Relaxed structures: GaAlNAs

One point defect at a time was put into GaAlNAs: N vacancy (next to 1 Al); Ga-on-Al antisite (site 1 of 3); Al interstitial. The perfect cell has 36 atoms. Its lattice was held, and the atoms relaxed.

GaAlNAs (P3m1), relaxed in PBE (VASP):
{"group": "P3m1", "cell": {"a": 3.609, "c": 18.008}, "sites": [["Al", "1a", 0, 0, 0.1604], ["Al", "1c", "2/3", "1/3", 0.0293], ["Al", "1c", "2/3", "1/3", 0.36], ["As", "1a", 0, 0, 0.2972], ["As", "1a", 0, 0, 0.968], ["As", "1c", "2/3", "1/3", 0.7719], ["Ga", "1a", 0, 0, 0.4948], ["Ga", "1a", 0, 0, 0.8327], ["Ga", "1c", "2/3", "1/3", 0.6322], ["N", "1a", 0, 0, 0.6041], ["N", "1c", "2/3", "1/3", 0.1345], ["N", "1c", "2/3", "1/3", 0.465]]}

A neutral N vacancy (next to 1 Al) in GaAlNAs (P3m1), 36-atom cell, relaxed in PBE (VASP):
{"group": "P31m", "cell": {"a": 6.251, "c": 18.008}, "sites": [["Al", "1a", 0, 0, 0.0287], ["Al", "1a", 0, 0, 0.3961], ["Al", "2b", "1/3", "2/3", 0.0311], ["Al", "2b", "1/3", "2/3", 0.3577], ["Al", "3c", 0, 0.3282, 0.1631], ["As", "1a", 0, 0, 0.7697], ["As", "2b", "1/3", "2/3", 0.7695], ["As", "3c", 0, 0.3063, 0.3012], ["As", "3c", 0, 0.335, 0.9678], ["Ga", "1a", 0, 0, 0.6277], ["Ga", "2b", "1/3", "2/3", 0.6279], ["Ga", "3c", 0, 0.3338, 0.8317], ["Ga", "3c", 0, 0.3513, 0.489], ["N", "1a", 0, 0, 0.1336], ["N", "2b", "1/3", "2/3", 0.1365], ["N", "2b", "1/3", "2/3", 0.4623], ["N", "3c", 0, 0.334, 0.6003]]}

A neutral Ga-on-Al antisite (site 1 of 3) in GaAlNAs (P3m1), 36-atom cell, relaxed in PBE (VASP):
{"group": "P31m", "cell": {"a": 6.251, "c": 18.008}, "sites": [["Al", "2b", "1/3", "2/3", 0.1576], ["Al", "3c", 0, 0.636, 0.0327], ["Al", "3c", 0, 0.6663, 0.3634], ["As", "1a", 0, 0, 0.2984], ["As", "1a", 0, 0, 0.9854], ["As", "2b", "1/3", "2/3", 0.2986], ["As", "2b", "1/3", "2/3", 0.9579], ["As", "3c", 0, 0.6849, 0.77], ["Ga", "1a", 0, 0, 0.1506], ["Ga", "1a", 0, 0, 0.4939], ["Ga", "1a", 0, 0, 0.8475], ["Ga", "2b", "1/3", "2/3", 0.4968], ["Ga", "2b", "1/3", "2/3", 0.8252], ["Ga", "3c", 0, 0.6699, 0.6319], ["N", "1a", 0, 0, 0.6025], ["N", "2b", "1/3", "2/3", 0.6055], ["N", "3c", 0, 0.5497, 0.1297], ["N", "3c", 0, 0.6632, 0.4685]]}

A neutral Al interstitial in GaAlNAs (P3m1), 36-atom cell, relaxed in PBE (VASP):
37
Lattice="5.4131 -3.1252 0 0 -6.2505 0 0 0 -18.0076" pbc="T T T"
Al 3.569 -8.282 -17.404
Al 1.908 -5.115 -17.381
Al 0.07 -2.12 -17.359
N 3.571 -8.281 -15.538
N 1.893 -5.105 -15.494
N 0.094 -2.063 -15.472
Al 0.029 -6.179 -15.214
Al 3.636 -6.206 -15.078
Al 1.895 -3.036 -14.911
As 5.183 -8.994 -12.827
As 3.632 -6.484 -12.683
As 1.944 -2.885 -12.269
Al 5.181 -4.925 -11.772
Al 1.785 -5.307 -11.711
Al 3.897 -2.512 -10.609
N 4.582 -4.223 -10.083
N 1.705 -5.627 -9.859
N 4.368 -7.409 -9.399
Ga 3.528 -5.623 -9.281
Ga 0.976 -3.858 -9.221
Ga 0.941 -1.122 -9.174
Ga 4.364 -7.417 -7.379
N 3.51 -5.646 -7.292
N 0.884 -4.078 -7.194
N 0.848 -0.997 -7.189
Ga 1.739 -5.657 -6.5
Ga 4.489 -4.308 -6.401
Al 1.409 -2.558 -6.326
As 3.619 -2.344 -5.463
As 0.099 -2.239 -3.972
As 1.839 -5.604 -3.935
Ga 3.8 -6.912 -2.995
Ga 2.245 -3.283 -3.042
Ga 5.05 -3.08 -2.84
As 1.826 -3.104 -0.605
As 3.666 -6.201 -0.546
As 0.054 -6.23 -0.353
